Relaxed structures: Au2CdSnS3Te

In Au2CdSnS3Te, every Cd atom was replaced by Ca, Zn or Hg. Each began in the structure of Au2CdSnS3Te, and the atoms and the lattice relaxed within its symmetry.

Au2CdSnS3Te (Cm), relaxed in r2SCAN (our DFT code):
{"group": "Cm", "cell": {"a": 8.621, "b": 8.225, "c": 7.355, "beta": 125.29}, "sites": [["Au", "4b", 0.4154, 0.3123, 0.9697], ["Cd", "2a", 0.0346, 0, 0.4662], ["S", "2a", 0.3723, 0.5, 0.6943], ["S", "4b", 0.3665, 0.2405, 0.2403], ["Sn", "2a", 0.0212, 0.5, 0.4759], ["Te", "2a", 0.4268, 0, 0.7761]]}

Au2CdSnS3Te (Cm), relaxed in PBEsol (our DFT code):
{"group": "Cm", "cell": {"a": 8.461, "b": 8.167, "c": 7.101, "beta": 124.78}, "sites": [["Au", "4b", 0.0434, 0.196, 0.9838], ["Cd", "2a", 0.4395, 0, 0.4559], ["S", "2a", 0.3235, 0.5, 0.704], ["S", "4b", 0.3725, 0.2602, 0.2227], ["Sn", "2a", 0.4616, 0.5, 0.4783], ["Te", "2a", 0.3573, 0, 0.7813]]}

Au2CdSnS3Te (Cm), relaxed in BEEF-vdW (VASP):
{"group": "Cm", "cell": {"a": 8.819, "b": 8.322, "c": 7.501, "beta": 124.48}, "sites": [["Au", "4b", 0.4075, 0.3119, 0.9646], ["Cd", "2a", 0.0439, 0, 0.473], ["S", "2a", 0.367, 0.5, 0.6916], ["S", "4b", 0.3713, 0.2428, 0.2448], ["Sn", "2a", 0.0213, 0.5, 0.4731], ["Te", "2a", 0.4287, 0, 0.7759]]}

Au2CdSnS3Te (Cm), relaxed in WC (SIESTA):
{"group": "Cm", "cell": {"a": 8.516, "b": 8.242, "c": 7.085, "beta": 125.64}, "sites": [["Au", "4b", 0.4503, 0.3117, 0.0119], ["Cd", "2a", 0.0857, 0.5, 0.5637], ["S", "2a", 0.1894, 0, 0.3029], ["S", "4b", 0.1171, 0.2373, 0.7764], ["Sn", "2a", 0.0393, 0, 0.5143], ["Te", "2a", 0.137, 0.5, 0.2103]]}

Au2CaSnS3Te (Cm), relaxed in PBEsol (our DFT code):
{"group": "Cm", "cell": {"a": 8.741, "b": 9.075, "c": 6.675, "beta": 129.19}, "sites": [["Au", "4b", 0.0405, 0.2043, 0.9888], ["Ca", "2a", 0.4171, 0, 0.3791], ["S", "2a", 0.3348, 0.5, 0.7246], ["S", "4b", 0.3683, 0.2852, 0.2176], ["Sn", "2a", 0.4704, 0.5, 0.4962], ["Te", "2a", 0.3738, 0, 0.8197]]}

Au2CaSnS3Te (Cm), relaxed in BEEF-vdW (VASP):
{"group": "Cm", "cell": {"a": 9.218, "b": 9.162, "c": 7.065, "beta": 130.12}, "sites": [["Au", "4b", 0.0497, 0.1969, 0.975], ["Ca", "2a", 0.4236, 0, 0.408], ["S", "2a", 0.3326, 0.5, 0.7126], ["S", "4b", 0.3671, 0.2831, 0.2308], ["Sn", "2a", 0.4651, 0.5, 0.4934], ["Te", "2a", 0.3588, 0, 0.8068]]}

Au2CaSnS3Te (Cm), relaxed in WC (SIESTA):
{"group": "Cm", "cell": {"a": 8.834, "b": 9.1, "c": 6.699, "beta": 129.42}, "sites": [["Au", "4b", 0.0419, 0.2039, 0.988], ["Ca", "2a", 0.4168, 0, 0.3874], ["S", "2a", 0.3299, 0.5, 0.7202], ["S", "4b", 0.3718, 0.283, 0.2155], ["Sn", "2a", 0.4673, 0.5, 0.4942], ["Te", "2a", 0.3723, 0, 0.8237]]}

Au2ZnSnS3Te (Cm), relaxed in PBEsol (our DFT code):
{"group": "Cm", "cell": {"a": 8.194, "b": 7.837, "c": 7.098, "beta": 122.99}, "sites": [["Au", "4b", 0.037, 0.1912, 0.9835], ["S", "2a", 0.3068, 0.5, 0.6922], ["S", "4b", 0.3716, 0.2421, 0.2342], ["Sn", "2a", 0.4644, 0.5, 0.4773], ["Te", "2a", 0.3687, 0, 0.7649], ["Zn", "2a", 0.4565, 0, 0.4627]]}

Au2ZnSnS3Te (Cm), relaxed in BEEF-vdW (VASP):
{"group": "Cm", "cell": {"a": 8.405, "b": 8.039, "c": 7.515, "beta": 122.7}, "sites": [["Au", "4b", 0.4155, 0.3121, 0.9649], ["S", "2a", 0.375, 0.5, 0.6848], ["S", "4b", 0.3831, 0.2604, 0.2554], ["Sn", "2a", 0.0178, 0.5, 0.4714], ["Te", "2a", 0.3992, 0, 0.7622], ["Zn", "2a", 0.0294, 0, 0.4734]]}

Au2ZnSnS3Te (Cm), relaxed in WC (SIESTA):
{"group": "Cm", "cell": {"a": 8.307, "b": 7.922, "c": 7.052, "beta": 123.44}, "sites": [["Au", "4b", 0.0426, 0.1888, 0.9891], ["S", "2a", 0.2996, 0.5, 0.6935], ["S", "4b", 0.3785, 0.2456, 0.2305], ["Sn", "2a", 0.4619, 0.5, 0.4843], ["Te", "2a", 0.367, 0, 0.7658], ["Zn", "2a", 0.443, 0, 0.4496]]}

Au2HgSnS3Te (Cm), relaxed in PBEsol (our DFT code):
{"group": "Cm", "cell": {"a": 8.572, "b": 8.061, "c": 7.258, "beta": 125.33}, "sites": [["Au", "4b", 0.4455, 0.3091, 0.0302], ["Hg", "2a", 0.0848, 0.5, 0.5365], ["S", "2a", 0.178, 0, 0.3003], ["S", "4b", 0.1227, 0.244, 0.7702], ["Sn", "2a", 0.0426, 0, 0.5221], ["Te", "2a", 0.1445, 0.5, 0.2077]]}

Au2HgSnS3Te (Cm), relaxed in BEEF-vdW (VASP):
{"group": "Cm", "cell": {"a": 9.149, "b": 8.259, "c": 7.551, "beta": 125.12}, "sites": [["Au", "4b", 0.391, 0.314, 0.9595], ["Hg", "2a", 0.0759, 0, 0.472], ["S", "2a", 0.3557, 0.5, 0.688], ["S", "4b", 0.3705, 0.2456, 0.2482], ["Sn", "2a", 0.023, 0.5, 0.4735], ["Te", "2a", 0.4411, 0, 0.7834]]}

Au2HgSnS3Te (Cm), relaxed in WC (SIESTA):
{"group": "Cm", "cell": {"a": 8.583, "b": 8.216, "c": 7.1, "beta": 125.83}, "sites": [["Au", "4b", 0.445, 0.3125, 0.0165], ["Hg", "2a", 0.1011, 0.5, 0.5626], ["S", "2a", 0.1883, 0, 0.3022], ["S", "4b", 0.1133, 0.2386, 0.7752], ["Sn", "2a", 0.0415, 0, 0.5151], ["Te", "2a", 0.1389, 0.5, 0.2042]]}

Au2ZnSnS3Te (Cm), held on the lattice of Au2CdSnS3Te, relaxed in r2SCAN (our DFT code):
{"group": "Cm", "cell": {"a": 8.621, "b": 8.225, "c": 7.355, "beta": 125.3}, "sites": [["Au", "4b", 0.4165, 0.3148, 0.9656], ["S", "2a", 0.3731, 0.5, 0.6855], ["S", "4b", 0.3852, 0.2573, 0.2548], ["Sn", "2a", 0.0177, 0.5, 0.4753], ["Te", "2a", 0.3996, 0, 0.7606], ["Zn", "2a", 0.0247, 0, 0.4702]]}

Au2ZnSnS3Te (Cm), held on the lattice of Au2CdSnS3Te, relaxed in PBEsol (our DFT code):
{"group": "Cm", "cell": {"a": 8.46, "b": 8.167, "c": 7.101, "beta": 124.8}, "sites": [["Au", "4b", 0.0397, 0.1904, 0.9713], ["S", "2a", 0.309, 0.5, 0.695], ["S", "4b", 0.3691, 0.2409, 0.2404], ["Sn", "2a", 0.4637, 0.5, 0.4783], ["Te", "2a", 0.3723, 0, 0.7723], ["Zn", "2a", 0.4513, 0, 0.4634]]}

Au2ZnSnS3Te (Cm), held on the lattice of Au2CdSnS3Te, relaxed in BEEF-vdW (VASP):
{"group": "Cm", "cell": {"a": 8.822, "b": 8.321, "c": 7.502, "beta": 124.52}, "sites": [["Au", "4b", 0.409, 0.316, 0.9606], ["S", "2a", 0.3699, 0.5, 0.6853], ["S", "4b", 0.389, 0.2609, 0.2581], ["Sn", "2a", 0.0183, 0.5, 0.4754], ["Te", "2a", 0.399, 0, 0.7664], ["Zn", "2a", 0.0355, 0, 0.4677]]}

Au2ZnSnS3Te (Cm), held on the lattice of Au2CdSnS3Te, relaxed in WC (SIESTA):
{"group": "Cm", "cell": {"a": 8.521, "b": 8.248, "c": 7.085, "beta": 125.75}, "sites": [["Au", "4b", 0.4575, 0.3127, 0.018], ["S", "2a", 0.1987, 0, 0.3066], ["S", "4b", 0.1207, 0.2546, 0.7641], ["Sn", "2a", 0.0381, 0, 0.5142], ["Te", "2a", 0.127, 0.5, 0.2274], ["Zn", "2a", 0.0661, 0.5, 0.5552]]}
